Relaxed structures: Pb2SSe

Films of Pb2SSe with (11-20) faces were cut to different thicknesses. Each has the bulk's composition, and bare surfaces. Indices refer to the conventional cell of the ordered crystal (R-3m). On the cubic axes of the simpler crystal in which S and Se aren't told apart, (11-20) is of the type {110}. The in-plane lattice was held at the bulk's, and all atoms relaxed.

The (11-20) surface of Pb2SSe (R-3m), 10.6 Å film, relaxed in PBEsol (Quantum ESPRESSO):
20
Lattice="7.3432 0 0 -2.449 6.9247 0 0 0 21.4894" pbc="T T F"
Se -1.224 3.462 6.513
Pb 1.307 1.743 6.638
Pb 3.587 5.182 6.638
S 3.672 0 6.667
Pb 4.858 1.737 8.518
S 2.447 3.462 8.515
Pb 0.037 5.187 8.518
Se 0 0 8.566
S 3.672 0 10.745
Pb 1.311 1.74 10.745
Se -1.224 3.462 10.745
Pb 3.583 5.185 10.745
Se 0 0 12.924
Pb 4.858 1.737 12.971
S 2.447 3.462 12.975
Pb 0.037 5.187 12.971
S 3.672 0 14.823
Pb 1.307 1.743 14.851
Pb 3.587 5.182 14.851
Se -1.224 3.462 14.976
